Relaxed structures: Ta2VTiSi4

Shear strain was applied to Ta2VTiSi4 between [010] and [001]. The strain is the decrease of the right angle between them, in hundredths of a radian. Indices refer to the conventional cell of the ordered crystal (Pmm2). Only the atoms relaxed in the strained cells.

Ta2VTiSi4 (Pmm2), relaxed in r2SCAN (VASP):
{"group": "Pmm2", "cell": {"a": 3.06, "b": 8.025, "c": 4.851}, "sites": [["Si", "2g", 0, 0.258, 0.605], ["Si", "2h", 0.5, 0.2522, 0.145], ["Ta", "1a", 0, 0, 0.9727], ["Ta", "1b", 0, 0.5, 0.9728], ["Ti", "1c", 0.5, 0, 0.4817], ["V", "1d", 0.5, 0.5, 0.4787]]}

Ta2VTiSi4 (Pmm2), relaxed in LDA (SIESTA):
{"group": "Pmm2", "cell": {"a": 2.973, "b": 8.013, "c": 4.83}, "sites": [["Si", "2g", 0, 0.2574, 0.6107], ["Si", "2h", 0.5, 0.2523, 0.1452], ["Ta", "1a", 0, 0, 0.9698], ["Ta", "1b", 0, 0.5, 0.9707], ["Ti", "1c", 0.5, 0, 0.4779], ["V", "1d", 0.5, 0.5, 0.4757]]}

Ta2VTiSi4 (Pmm2), +2.25% shear strain between [010] and [001], relaxed in r2SCAN (VASP):
{"group": "Pm", "cell": {"a": 4.851, "b": 3.061, "c": 8.025, "beta": 91.29}, "sites": [["Si", "1a", 0.6033, 0, 0.2575], ["Si", "1a", 0.6063, 0, 0.7416], ["Si", "1b", 0.1442, 0.5, 0.7481], ["Si", "1b", 0.1455, 0.5, 0.2524], ["Ta", "1a", 0.9729, 0, 0.4999], ["Ta", "1a", 0.973, 0, 0.0003], ["Ti", "1b", 0.482, 0.5, 0], ["V", "1b", 0.4789, 0.5, 0.5002]]}

Ta2VTiSi4 (Pmm2), +2.25% shear strain between [010] and [001], relaxed in PBEsol (GPAW):
{"group": "Pm", "cell": {"a": 4.883, "b": 2.992, "c": 8.063, "beta": 91.29}, "sites": [["Si", "1a", 0.61, 0, 0.2568], ["Si", "1a", 0.6121, 0, 0.7421], ["Si", "1b", 0.1456, 0.5, 0.7481], ["Si", "1b", 0.1459, 0.5, 0.2527], ["Ta", "1a", 0.9694, 0, 0.0001], ["Ta", "1a", 0.9704, 0, 0.5], ["Ti", "1b", 0.4774, 0.5, 0.0001], ["V", "1b", 0.4753, 0.5, 0.5]]}

Ta2VTiSi4 (Pmm2), +2.25% shear strain between [010] and [001], relaxed in LDA (SIESTA):
{"group": "Pm", "cell": {"a": 4.83, "b": 2.973, "c": 8.012, "beta": 91.29}, "sites": [["Si", "1a", 0.6093, 0, 0.2569], ["Si", "1a", 0.6117, 0, 0.7421], ["Si", "1b", 0.145, 0.5, 0.2527], ["Si", "1b", 0.1451, 0.5, 0.748], ["Ta", "1a", 0.97, 0, 0.0001], ["Ta", "1a", 0.9709, 0, 0.5001], ["Ti", "1b", 0.4781, 0.5, 0.0001], ["V", "1b", 0.4759, 0.5, 0.5]]}

Ta2VTiSi4 (Pmm2), +4.5% shear strain between [010] and [001], relaxed in r2SCAN (VASP):
{"group": "Pm", "cell": {"a": 4.852, "b": 3.061, "c": 8.026, "beta": 92.58}, "sites": [["Si", "1a", 0.6008, 0, 0.2571], ["Si", "1a", 0.6074, 0, 0.7411], ["Si", "1b", 0.1429, 0.5, 0.7484], ["Si", "1b", 0.1455, 0.5, 0.2526], ["Ta", "1a", 0.9734, 0, 0.4997], ["Ta", "1a", 0.9738, 0, 0.0007], ["Ti", "1b", 0.4828, 0.5, 0.9999], ["V", "1b", 0.4795, 0.5, 0.5004]]}

Ta2VTiSi4 (Pmm2), +4.5% shear strain between [010] and [001], relaxed in PBEsol (GPAW):
{"group": "Pm", "cell": {"a": 4.884, "b": 2.992, "c": 8.065, "beta": 92.58}, "sites": [["Si", "1a", 0.6082, 0, 0.2564], ["Si", "1a", 0.6126, 0, 0.7415], ["Si", "1b", 0.145, 0.5, 0.7485], ["Si", "1b", 0.1454, 0.5, 0.253], ["Ta", "1a", 0.9701, 0, 0.0002], ["Ta", "1a", 0.9709, 0, 0.5001], ["Ti", "1b", 0.4781, 0.5, 0.0001], ["V", "1b", 0.4758, 0.5, 0.5001]]}

Ta2VTiSi4 (Pmm2), +4.5% shear strain between [010] and [001], relaxed in LDA (SIESTA):
{"group": "Pm", "cell": {"a": 4.831, "b": 2.973, "c": 8.014, "beta": 92.58}, "sites": [["Si", "1a", 0.6075, 0, 0.2565], ["Si", "1a", 0.6123, 0, 0.7415], ["Si", "1b", 0.1443, 0.5, 0.253], ["Si", "1b", 0.1445, 0.5, 0.7484], ["Ta", "1a", 0.9707, 0, 0.0002], ["Ta", "1a", 0.9714, 0, 0.5001], ["Ti", "1b", 0.4789, 0.5, 0.0002], ["V", "1b", 0.4764, 0.5, 0.5]]}

Ta2VTiSi4 (Pmm2), +6.75% shear strain between [010] and [001], relaxed in r2SCAN (VASP):
{"group": "Pm", "cell": {"a": 4.853, "b": 3.061, "c": 8.029, "beta": 93.87}, "sites": [["Si", "1a", 0.5976, 0, 0.2568], ["Si", "1a", 0.608, 0, 0.7407], ["Si", "1b", 0.1414, 0.5, 0.7487], ["Si", "1b", 0.1449, 0.5, 0.2528], ["Ta", "1a", 0.9742, 0, 0.4996], ["Ta", "1a", 0.9753, 0, 0.0009], ["Ti", "1b", 0.4843, 0.5, 0.9999], ["V", "1b", 0.4803, 0.5, 0.5006]]}

Ta2VTiSi4 (Pmm2), +6.75% shear strain between [010] and [001], relaxed in PBEsol (GPAW):
{"group": "Pm", "cell": {"a": 4.885, "b": 2.992, "c": 8.068, "beta": 93.87}, "sites": [["Si", "1a", 0.6058, 0, 0.256], ["Si", "1a", 0.6127, 0, 0.741], ["Si", "1b", 0.1439, 0.5, 0.749], ["Si", "1b", 0.1443, 0.5, 0.2534], ["Ta", "1a", 0.9714, 0, 0.0003], ["Ta", "1a", 0.9717, 0, 0.5001], ["Ti", "1b", 0.4796, 0.5, 0.0002], ["V", "1b", 0.4767, 0.5, 0.5001]]}

Ta2VTiSi4 (Pmm2), +6.75% shear strain between [010] and [001], relaxed in LDA (SIESTA):
{"group": "Pm", "cell": {"a": 4.832, "b": 2.973, "c": 8.016, "beta": 93.87}, "sites": [["Si", "1a", 0.6049, 0, 0.2562], ["Si", "1a", 0.6125, 0, 0.741], ["Si", "1b", 0.143, 0.5, 0.2533], ["Si", "1b", 0.1436, 0.5, 0.7488], ["Ta", "1a", 0.9722, 0, 0.0002], ["Ta", "1a", 0.9722, 0, 0.5001], ["Ti", "1b", 0.4805, 0.5, 0.0003], ["V", "1b", 0.4772, 0.5, 0.5001]]}
